Relaxed structures: ScGaAl2N4

One point defect at a time was put into strained ScGaAl2N4: N vacancy (next to 1 Al, 1 Ga and 2 Sc); H interstitial. The perfect cell has 32 atoms. Its lattice was held, and the atoms relaxed.

A neutral N vacancy (next to 1 Al, 1 Ga and 2 Sc) in ScGaAl2N4 (Pm), under +3% of biaxial strain in the (010) plane ({11-20} on the underlying hexagonal axes), 32-atom cell, spin-polarized, relaxed in PBEsol:
31
Lattice="-5.7503 -5.2929 0 -5.7828 5.2929 0 0.0162 -5.2929 -6.3176" pbc="T T T"
Al -5.757 -5.337 -6.316
Al -0.016 -5.306 -6.313
N -9.623 -4.785 -6.311
N -5.852 -1.939 -6.287
Sc -3.756 -7.897 -6.244
Ga -6.704 -7.936 -4.738
Al -8.583 -5.314 -4.738
Al -2.873 -5.223 -4.738
N -6.69 -4.758 -4.738
N -0.984 -4.67 -4.738
Ga -6.892 -2.674 -4.738
N -2.776 -1.953 -4.738
Al -5.757 -5.337 -3.161
Sc -9.539 -2.604 -3.232
N -5.852 -1.939 -3.19
Al -5.799 -0.013 -3.164
N -3.873 0.508 -3.165
N -5.761 -7.274 -3.145
N -3.849 -4.771 -3.139
Sc -3.873 -2.606 -3.141
N -6.727 -4.685 -1.589
Ga -6.715 -2.671 -1.594
N -8.537 -1.931 -1.621
Al -8.616 -0.014 -1.569
Al -2.849 -0.014 -1.59
N -6.743 0.608 -1.57
Ga -6.731 2.622 -1.565
N -2.771 -1.931 -1.538
N -5.777 -1.981 -0.014
N -3.865 0.522 -0.019
Sc -3.889 2.687 -0.018

A neutral H interstitial in ScGaAl2N4 (Pm), under +3% of biaxial strain in the (010) plane ({11-20} on the underlying hexagonal axes), 32-atom cell, spin-polarized, relaxed in PBEsol:
33
Lattice="-5.7503 -5.2929 0 -5.7828 5.2929 0 0.0162 -5.2929 -6.3176" pbc="T T T"
N -5.866 -7.22 -6.314
Al -5.775 -5.301 -6.307
N -3.873 -4.723 -6.299
N -5.844 -2.009 -6.295
Al -5.837 -0.109 -6.298
H -2.477 -7.014 -5.944
N -8.454 -1.839 -4.9
Ga -6.697 -7.955 -4.707
Al -8.617 -5.39 -4.705
Al -2.855 -5.198 -4.726
N -6.75 -4.702 -4.707
N -0.953 -4.673 -4.725
Ga -6.665 -2.714 -4.693
N -2.765 -1.999 -4.684
Sc -9.636 -2.667 -3.315
N -5.798 -7.248 -3.112
Al -5.776 -5.327 -3.125
N -3.862 -4.797 -3.146
Sc -3.837 -2.618 -3.053
N -5.819 -1.952 -3.145
Al -5.795 -0.03 -3.145
N -3.877 0.454 -3.136
N -8.548 -1.998 -1.692
N -6.732 -4.695 -1.55
Ga -6.748 -2.677 -1.583
Al -8.623 -0.1 -1.607
N -6.768 0.593 -1.573
Ga -6.769 2.603 -1.56
Al -2.879 -0.022 -1.537
N -2.774 -1.933 -1.43
Sc -4.077 -2.903 -0.007
N -9.664 0.286 -0.004
Sc -3.851 2.727 -0.024
